Trigonal ScIn3Se6 from first principles

ScIn3Se6 was modelled from ScIn3S6 (R3) by replacing S by Se.

We optimised the atoms and lattice with plane-wave r2SCAN in our DFT code, keeping the symmetry. We then ran the hybrid HSE06 (VASP) on the result. For comparison we relaxed it with PBEsol (our DFT code).

Computing times, on virtual CPUs of a shared AMD EPYC server
Method | k-points | One run
r2SCAN (our DFT code) | 5×5×5 | 89 s on 1 CPU
PBEsol (our DFT code) | 5×5×5 | 68 s on 1 CPU
TASK (GPAW) | 5×5×5 | not given
M08-SO (VASP) | 3×3×3 | not given
HSE06 (VASP) | 3×3×3 | not given
RPA@r2SCAN (VASP) | n/a | not given
One run is the wall time to compute the 10-atom cell from scratch, at fixed geometry with those k-points, plus any analysis of its bands, orbitals and charges, which differs between methods. The RPA's time for a cell covers about twenty starts of its program, on the primitive cell and several k-meshes, which count as one run.

data_ScIn3Se6
_symmetry_space_group_name_H-M 'R3'
_symmetry_Int_Tables_number 146
_cell_length_a 6.896
_cell_length_b 6.896
_cell_length_c 18.567
_cell_angle_alpha 90
_cell_angle_beta 90
_cell_angle_gamma 120
loop_
_atom_site_label
_atom_site_fract_x
_atom_site_fract_y
_atom_site_fract_z
Se1 0.2987 0.3005 0.0984
Se2 0.0242 0.3663 0.2657
Sc1 0 0 0.0011
In1 0 0 0.2056
In2 0 0 0.498
In3 0 0 0.7025

Sc has 6 Se at 2.68 to 2.74 Å; In has 6 Se at 2.69 to 2.87 Å.

At 0 K, r2SCAN finds no imaginary vibration at the zone centre. The RPA's numerical error is about 5 meV per atom in a crystal with a clear gap and 15 in one without, or at times three times that, so it doesn't resolve smaller differences. In RPA@r2SCAN (VASP), at the r2SCAN geometry, this crystal's formation energy from the elements is −0.917 eV/atom.

Property | r2SCAN | HSE06 | PBEsol
Band gap (eV) | 0.97 | 1.25 | 0.55
Formation energy (eV/atom) | −0.956 | n/a | −0.756
Volume per atom (Å³) | 25.49 | n/a | 25.01
Bulk modulus (GPa) | n/a | n/a | 67
Harmonic-mean electron mass (m_e) | 0.114 | n/a | 0.082
Harmonic-mean hole mass (m_e) | 0.77 | n/a | 0.70

In r2SCAN the gap is indirect; the valence edge is mainly Se p; the conduction edge is mainly In s and Se p. M08-SO typically makes a semiconductor's gap 1.7 eV too wide. The hybrid M08-SO in the program VASP disagrees on the band gap, giving 2.93 eV.